Computed properties of HgZn3Se3Te (R3m)

HgZn3Se3Te was derived from MgZn3Se3Te (R3m; itself made from ZnSe by substitution) by replacing Mg by Cd, then replacing Cd by Hg.

The geometry is from PBEsol (VASP, 450 eV cutoff) under symmetry constraints. Single-point runs followed with the hybrid HSE06 (VASP). Values from the machine-learned potential PET-OMAD-S and r2SCAN (VASP) follow a separate relaxation.

Computing times, on virtual CPUs of a shared Intel Xeon server
Method | k-points | One run
PBEsol (VASP) | 7×7×7 | 2.9 min on 1 CPU
r2SCAN (VASP) | 7×7×7 | 2.6 min on 6 CPUs
mBEEF (VASP) | 7×7×7 | 2.6 min on 8 CPUs
PBE0 (VASP) | 4×4×4 | 7.6 min on 16 CPUs
HSE06 (VASP) | 4×4×4 | 6.3 min on 16 CPUs
PET-OMAD-S | n/a | under 1 s on 1 CPU
One run is the wall time to compute the 8-atom cell from scratch, at fixed geometry with those k-points, plus any analysis of its bands, orbitals and charges, which differs between methods.

Spin-orbit coupling is left out of the properties listed below, though the crystal holds Hg and Te.

The crystal is trigonal (R3m). Its primitive cell in extended XYZ format, in Å:
8
Lattice="2.0747 3.5935 0 -2.0747 3.5935 0 0 -2.3956 13.5774" pbc="T T T"
Hg 0 4.791 3.327
Zn 0 4.791 13.392
Zn 0 0 10.226
Zn 0 2.396 7.056
Se 0 0 12.667
Se 0 2.396 9.489
Se 0 0 2.245
Te 0 4.791 6.09

Hg has 3 Se at 2.63 and 1 Te at 2.76 Å.

At 0 K, PBEsol finds no imaginary vibration at the zone centre.

Property | Method and value
Band gap (eV) | PBEsol gives 0.07, HSE06 gives 1.11, r2SCAN gives 0.56
Formation energy (eV/atom) | PBEsol gives −0.468, PET-OMAD-S gives −0.474, r2SCAN gives −0.609
Volume per atom (Å³) | PBEsol gives 25.31, PET-OMAD-S gives 25.26, r2SCAN gives 25.76
Bulk modulus (GPa) | PBEsol gives 56, PET-OMAD-S gives 55
Harmonic-mean electron mass (m_e) | r2SCAN gives 0.072
Harmonic-mean hole mass (m_e) | r2SCAN gives 0.19

The PBEsol gap is so narrow that the bands may be crossed or inverted. PBE0 typically makes a semiconductor's gap 0.5 eV too wide. The hybrid PBE0 in the program VASP disagrees on the band gap, giving 1.74 eV.